Relaxed structures: Sr5Sn3

One point defect at a time was put into Sr5Sn3: Sr vacancy (5-fold site); Sn interstitial; H interstitial. The perfect cell has 32 atoms. Its lattice was held, and the atoms relaxed.

Sr5Sn3 (Fmmm), relaxed in r2SCAN:
{"group": "Fmmm", "cell": {"a": 12.174, "b": 12.174, "c": 16.44}, "sites": [["Sn", "8f", 0.25, 0.25, 0.25], ["Sn", "8g", 0.1196, 0, 0.5], ["Sn", "8h", 0, 0.1196, 0], ["Sr", "8e", 0.25, 0.25, 0], ["Sr", "16m", 0, 0.1786, 0.3595], ["Sr", "16n", 0.1784, 0, 0.1406]]}

Sr5Sn3 (Fmmm), relaxed in PBEsol:
{"group": "Fmmm", "cell": {"a": 11.994, "b": 11.994, "c": 16.224}, "sites": [["Sn", "8f", 0.25, 0.25, 0.25], ["Sn", "8g", 0.1204, 0, 0.5], ["Sn", "8h", 0, 0.1205, 0], ["Sr", "8e", 0.25, 0.25, 0], ["Sr", "16m", 0, 0.1763, 0.3573], ["Sr", "16n", 0.1765, 0, 0.1426]]}

Sr5Sn3 (Fmmm), relaxed in r2SCAN+D3(BJ):
{"group": "Fmmm", "cell": {"a": 12.107, "b": 12.107, "c": 16.285}, "sites": [["Sn", "8f", 0.25, 0.25, 0.25], ["Sn", "8g", 0.1197, 0, 0.5], ["Sn", "8h", 0, 0.1197, 0], ["Sr", "8e", 0.25, 0.25, 0], ["Sr", "16m", 0, 0.1776, 0.3583], ["Sr", "16n", 0.1774, 0, 0.1418]]}

A neutral Sr vacancy (5-fold site) in Sr5Sn3 (Fmmm), 32-atom cell, spin-polarized, relaxed in r2SCAN:
31
Lattice="-4.3041 4.3041 -8.2199 4.3041 -4.3041 -8.2199 -8.6081 -8.6081 0" pbc="T T T"
Sr -4.449 -4.232 -16.09
Sr -5.862 -7.144 -14.141
Sr -2.685 -1.53 -14.085
Sn -8.6 -8.607 -12.325
Sn -4.154 -4.375 -12.342
Sr -5.91 -1.606 -10.683
Sr -5.861 -10.165 -10.635
Sr -2.788 1.516 -10.555
Sr -2.748 -7.052 -10.521
Sr -6.953 -5.754 -10.546
Sr -1.618 -2.81 -10.533
Sn -3.335 -9.645 -8.268
Sr -8.619 -8.594 -8.321
Sn -5.341 -7.639 -8.268
Sn -9.63 -5.326 -8.274
Sn -7.563 -3.259 -8.256
Sn -3.303 -1.061 -8.257
Sn -5.365 1.001 -8.257
Sn 1.046 -3.258 -8.232
Sn -0.965 -5.269 -8.142
Sr -4.232 -4.449 -7.87
Sr -2.785 1.52 -5.972
Sr -5.786 -10.09 -5.907
Sr -7.144 -5.862 -5.922
Sr -1.53 -2.685 -5.865
Sr -5.842 -1.538 -5.92
Sn -8.607 -8.6 -4.105
Sn -4.375 -4.154 -4.122
Sr -5.754 -6.953 -2.326
Sr -2.81 -1.618 -2.313
Sr -8.594 -8.619 -0.101

A neutral Sr vacancy (5-fold site) in Sr5Sn3 (Fmmm), 32-atom cell, spin-polarized, relaxed in PBEsol (doubtful):
31
Lattice="-4.2405 4.2405 -8.1122 4.2405 -4.2405 -8.1122 -8.4811 -8.4811 0" pbc="T T T"
Sr -4.372 -4.175 -15.901
Sr -5.758 -7.056 -13.924
Sr -2.661 -1.484 -13.894
Sn -8.476 -8.483 -12.16
Sn -4.108 -4.31 -12.183
Sr -5.814 -1.573 -10.582
Sr -5.757 -9.997 -10.506
Sr -2.727 -6.968 -10.401
Sr -6.868 -5.666 -10.428
Sr -1.571 -2.779 -10.41
Sr -2.759 1.481 -10.435
Sn -9.491 -5.25 -8.166
Sn -3.254 -1.056 -8.152
Sr -0.01 0.011 -8.204
Sn -5.296 0.987 -8.152
Sn -3.271 -9.511 -8.136
Sn -5.27 -7.512 -8.136
Sn -7.441 -3.201 -8.148
Sn 1.048 -3.193 -8.124
Sn -0.966 -5.207 -8.04
Sr -4.175 -4.372 -7.789
Sr -2.756 1.485 -5.865
Sr -5.694 -9.935 -5.8
Sr -7.056 -5.758 -5.812
Sr -1.484 -2.661 -5.781
Sr -5.742 -1.502 -5.825
Sn -4.31 -4.108 -4.07
Sn -8.483 -8.476 -4.048
Sr -5.666 -6.868 -2.316
Sr -2.779 -1.571 -2.298
Sr 0.011 -0.01 -0.092

A neutral Sr vacancy (5-fold site) in Sr5Sn3 (Fmmm), 32-atom cell, spin-polarized, relaxed in r2SCAN+D3(BJ):
31
Lattice="-4.2804 4.2804 -8.1424 4.2804 -4.2804 -8.1424 -8.5609 -8.5609 0" pbc="T T T"
Sr -4.422 -4.213 -15.945
Sr -5.822 -7.105 -13.997
Sr -2.677 -1.522 -13.942
Sn -8.551 -8.562 -12.21
Sn -4.138 -4.349 -12.225
Sr -5.879 -1.599 -10.609
Sr -5.824 -10.104 -10.538
Sr -6.922 -5.721 -10.459
Sr -2.777 1.503 -10.466
Sr -2.737 -7.017 -10.428
Sr -1.6 -2.797 -10.44
Sn -3.311 -9.592 -8.182
Sr -8.571 -8.547 -8.234
Sn -5.312 -7.592 -8.182
Sn -9.578 -5.297 -8.2
Sn -7.519 -3.239 -8.18
Sn -3.285 -1.058 -8.184
Sn -5.339 0.996 -8.184
Sn -0.966 -5.246 -8.056
Sn 1.041 -3.239 -8.148
Sr -4.213 -4.422 -7.803
Sr -7.105 -5.822 -5.855
Sr -5.806 -1.526 -5.858
Sr -2.772 1.509 -5.907
Sr -5.748 -10.029 -5.834
Sr -1.522 -2.677 -5.8
Sn -8.562 -8.551 -4.067
Sn -4.349 -4.138 -4.083
Sr -5.721 -6.922 -2.317
Sr -2.797 -1.6 -2.298
Sr -8.547 -8.571 -0.092

A neutral Sn interstitial in Sr5Sn3 (Fmmm), 32-atom cell, relaxed in r2SCAN:
33
Lattice="-4.3041 4.3041 -8.2199 4.3041 -4.3041 -8.2199 -8.6081 -8.6081 0" pbc="T T T"
Sr -2.862 -1.514 -14.092
Sr -5.796 -7.116 -13.987
Sn -4.284 -4.305 -12.338
Sn -0.212 0.065 -12.305
Sr -2.799 -7.301 -10.687
Sr -7.198 -5.912 -10.467
Sr -1.447 -2.582 -10.457
Sr -5.848 -1.431 -10.534
Sr -2.69 1.53 -10.367
Sr -6.127 -9.995 -10.308
Sr -4.19 -4.281 -8.842
Sn -7.593 -3.228 -8.339
Sr -4.334 -12.863 -8.241
Sn -3.236 -9.681 -8.203
Sr -0.026 -8.601 -8.225
Sn -5.25 -7.582 -8.221
Sn -1.082 -5.339 -8.226
Sn -5.377 1.078 -8.22
Sn 0.97 -3.257 -8.121
Sn -3.29 -0.98 -8.149
Sn -9.535 -5.351 -7.905
Sr -8.594 -8.52 -7.611
Sr -6.225 -5.365 -6.163
Sr -5.743 -10.185 -5.85
Sr -2.707 -7.108 -5.904
Sr -1.707 -2.877 -5.912
Sr -5.842 -1.463 -5.935
Sr -3.14 1.6 -5.781
Sn -8.908 -5.914 -4.816
Sn -0.005 -0.134 -3.994
Sn -4.122 -4.206 -3.915
Sr -5.908 -6.934 -2.465
Sr -2.841 -1.491 -2.258

A neutral Sn interstitial in Sr5Sn3 (Fmmm), 32-atom cell, relaxed in PBEsol:
33
Lattice="-4.2405 4.2405 -8.1122 4.2405 -4.2405 -8.1122 -8.4811 -8.4811 0" pbc="T T T"
Sr -2.836 -1.495 -13.878
Sr -5.696 -6.973 -13.807
Sn -4.218 -4.243 -12.171
Sn -0.178 0.057 -12.153
Sr -2.778 -7.208 -10.579
Sr -7.092 -5.815 -10.356
Sr -5.727 -1.403 -10.426
Sr -1.421 -2.569 -10.343
Sr -2.668 1.505 -10.265
Sr -6.033 -9.869 -10.162
Sr -4.134 -4.218 -8.71
Sn -7.459 -3.168 -8.228
Sr -4.268 -12.684 -8.09
Sn -3.182 -9.547 -8.099
Sr -0.019 -8.468 -8.139
Sn -5.173 -7.466 -8.121
Sn -1.078 -5.274 -8.117
Sn -5.305 1.064 -8.116
Sn 0.955 -3.208 -7.991
Sn -3.233 -0.981 -8.046
Sn -9.416 -5.262 -7.821
Sr -8.474 -8.392 -7.548
Sr -6.132 -5.304 -6.064
Sr -5.661 -10.01 -5.752
Sr -2.673 -7.013 -5.799
Sr -1.666 -2.842 -5.803
Sr -5.75 -1.448 -5.832
Sr -3.099 1.521 -5.689
Sn -8.818 -5.753 -4.767
Sn -0.016 -0.088 -3.961
Sn -4.065 -4.147 -3.841
Sr -5.799 -6.872 -2.421
Sr -2.798 -1.441 -2.246

A neutral Sn interstitial in Sr5Sn3 (Fmmm), 32-atom cell, relaxed in r2SCAN+D3(BJ):
33
Lattice="-4.2804 4.2804 -8.1424 4.2804 -4.2804 -8.1424 -8.5609 -8.5609 0" pbc="T T T"
Sr -5.764 -7.07 -13.852
Sr -2.851 -1.509 -13.948
Sn -4.26 -4.284 -12.229
Sn -0.206 0.065 -12.19
Sr -2.789 -7.268 -10.598
Sr -7.158 -5.876 -10.384
Sr -1.441 -2.578 -10.368
Sr -5.807 -1.423 -10.444
Sr -2.682 1.528 -10.281
Sr -6.096 -9.948 -10.209
Sr -4.168 -4.257 -8.761
Sn -7.549 -3.206 -8.265
Sr -4.31 -12.796 -8.147
Sn -3.219 -9.631 -8.125
Sr -0.025 -8.552 -8.146
Sn -5.223 -7.542 -8.147
Sn -1.082 -5.313 -8.146
Sn -3.269 -0.977 -8.074
Sn -5.347 1.073 -8.142
Sn 0.961 -3.241 -8.036
Sn -9.486 -5.32 -7.839
Sr -8.549 -8.474 -7.554
Sr -6.18 -5.331 -6.108
Sr -5.806 -1.457 -5.868
Sr -5.716 -10.119 -5.787
Sr -2.699 -7.073 -5.835
Sr -1.691 -2.859 -5.844
Sr -3.117 1.577 -5.715
Sn -8.852 -5.864 -4.772
Sn -0.015 -0.124 -3.952
Sn -4.097 -4.183 -3.872
Sr -5.873 -6.907 -2.443
Sr -2.828 -1.475 -2.241

A neutral H interstitial in Sr5Sn3 (Fmmm), 32-atom cell, relaxed in r2SCAN:
{"group": "Amm2", "cell": {"a": 12.174, "b": 12.174, "c": 16.44}, "sites": [["H", "2b", 0.5, 0, 0.9993], ["Sn", "4c", 0.1196, 0, 0.7536], ["Sn", "4c", 0.3807, 0, 0.2499], ["Sn", "4d", 0, 0.1194, 0.2491], ["Sn", "4e", 0.5, 0.1201, 0.7475], ["Sn", "8f", 0.2464, 0.2458, 0.5004], ["Sr", "4c", 0.1774, 0, 0.1094], ["Sr", "4c", 0.1781, 0, 0.3905], ["Sr", "4c", 0.3202, 0, 0.6093], ["Sr", "4c", 0.3344, 0, 0.8985], ["Sr", "4d", 0, 0.178, 0.6102], ["Sr", "4d", 0, 0.1812, 0.892], ["Sr", "4e", 0.5, 0.1664, 0.1005], ["Sr", "4e", 0.5, 0.1773, 0.3896], ["Sr", "8f", 0.2516, 0.2491, 0.7497]]}

A neutral H interstitial in Sr5Sn3 (Fmmm), 32-atom cell, relaxed in PBEsol:
{"group": "Amm2", "cell": {"a": 11.994, "b": 11.994, "c": 16.224}, "sites": [["H", "2b", 0.5, 0, 0.9992], ["Sn", "4c", 0.1207, 0, 0.7532], ["Sn", "4c", 0.3798, 0, 0.2494], ["Sn", "4d", 0, 0.1204, 0.2495], ["Sn", "4e", 0.5, 0.121, 0.748], ["Sn", "8f", 0.2466, 0.2461, 0.5004], ["Sr", "4c", 0.1754, 0, 0.1074], ["Sr", "4c", 0.1768, 0, 0.392], ["Sr", "4c", 0.3225, 0, 0.6074], ["Sr", "4c", 0.3344, 0, 0.8992], ["Sr", "4d", 0, 0.1765, 0.6086], ["Sr", "4d", 0, 0.1788, 0.8937], ["Sr", "4e", 0.5, 0.1663, 0.0997], ["Sr", "4e", 0.5, 0.1753, 0.3918], ["Sr", "8f", 0.2514, 0.2493, 0.7498]]}

A neutral H interstitial in Sr5Sn3 (Fmmm), 32-atom cell, relaxed in r2SCAN+D3(BJ):
{"group": "Amm2", "cell": {"a": 12.107, "b": 12.107, "c": 16.285}, "sites": [["H", "2b", 0.5, 0, 0.9993], ["Sn", "4c", 0.12, 0, 0.7536], ["Sn", "4c", 0.3804, 0, 0.2499], ["Sn", "4d", 0, 0.1196, 0.2492], ["Sn", "4e", 0.5, 0.1203, 0.7475], ["Sn", "8f", 0.2465, 0.246, 0.5003], ["Sr", "4c", 0.1771, 0, 0.1085], ["Sr", "4c", 0.1777, 0, 0.3911], ["Sr", "4c", 0.3209, 0, 0.6084], ["Sr", "4c", 0.3342, 0, 0.8988], ["Sr", "4d", 0, 0.1774, 0.6096], ["Sr", "4d", 0, 0.1803, 0.8927], ["Sr", "4e", 0.5, 0.1666, 0.1002], ["Sr", "4e", 0.5, 0.1768, 0.3907], ["Sr", "8f", 0.2515, 0.2492, 0.7498]]}
